Computed properties of V2MoS6 (C2/m)

The starting structure is a calculated one from the Alexandria database (agm005757342).

Method
Structure relaxed by r2SCAN+D3(BJ) in our DFT code. Also run on that structure: the hybrid HSE06+D3(BJ) (our DFT code) and the hybrid HSE12s (our DFT code). Relaxed separately: rVV10 (our DFT code).

Computing times, on virtual CPUs of a shared AMD EPYC server
Method | k-points | One run
r2SCAN+D3(BJ) (our DFT code) | 10×5×10 | 1.9 min on 1 CPU
r2SCAN+D3(BJ) (VASP) | 10×5×10 | not given
rVV10 (our DFT code) | 10×5×10 | 81 s on 1 CPU
mBEEF (VASP) | 10×5×10 | not given
r2SCAN (our DFT code) | 10×5×10 | 63 s on 1 CPU
HSE06+D3(BJ) (our DFT code) | 10×5×10 | 73 s on 8 CPUs
HSE12s (our DFT code) | 10×5×10 | 70 s on 8 CPUs
PBEsol+DMFT (w2dynamics) | 12×6×12 | not given
One run is the wall time to compute the 9-atom cell from scratch, at fixed geometry with those k-points, plus any analysis of its bands, orbitals and charges, which differs between methods. DMFT's k-points and times are for primitive cells, which can have fewer atoms, and one run covers its bands and all the iterations of its loop.

The formation energy's elemental references include the S8 molecule. HSE06+D3(BJ) tends to make a metal's bands too wide and its moments too large, so a GGA is often nearer to measurement. HSE12s tends to make a metal's bands too wide and its moments too large, so a GGA is often nearer to measurement. HSE12s is a refit of the screened hybrid HSE06, with more exact exchange of half the range. The density of states is a broadened average over interpolated bands, and can be 20% or more from the value at the Fermi level itself.

Structure
data_V2MoS6
_symmetry_space_group_name_H-M 'C2/m'
_symmetry_Int_Tables_number 12
_cell_length_a 15.022
_cell_length_b 3.184
_cell_length_c 7.049
_cell_angle_alpha 90
_cell_angle_beta 110.35
_cell_angle_gamma 90
loop_
_atom_site_label
_atom_site_fract_x
_atom_site_fract_y
_atom_site_fract_z
S1 0.1712 0 0.0828
S2 0.1729 0 0.5607
S3 0.4957 0 0.2551
V1 0.6517 0 0.3004
Mo1 0 0 0

Properties
Formation energy (eV/atom): r2SCAN+D3(BJ) gives −0.992, rVV10 gives −0.908
Volume per atom (Å³): r2SCAN+D3(BJ) gives 17.56, rVV10 gives 18.22
Density of states at E_F (states/eV per atom): r2SCAN+D3(BJ) gives 0.37, HSE06+D3(BJ) gives 0.23, rVV10 gives 0.43, HSE12s gives 0.22
Highest phonon at Γ (cm⁻¹): rVV10 gives 429

It has no band gap in r2SCAN+D3(BJ), and the states at the Fermi level are mainly V d and S p. It has none in HSE06+D3(BJ) or HSE12s either. Dynamical mean-field theory (PBEsol+DMFT in w2dynamics; U = 3.2 eV and J = 0.53 eV on Mo d; U = 4.9 eV and J = 0.64 eV on V d; a static U of 3 eV on S p) describes the paramagnet at 600 K. Such results depend on U and J, and some true Mott insulators stay metals. The paramagnet is a Fermi liquid. It has a mass enhancement of 1.2 and no large unscreened d moment.

Stability
At 0 K, rVV10 finds it unstable, with imaginary vibration at the zone centre (down to 69i cm⁻¹).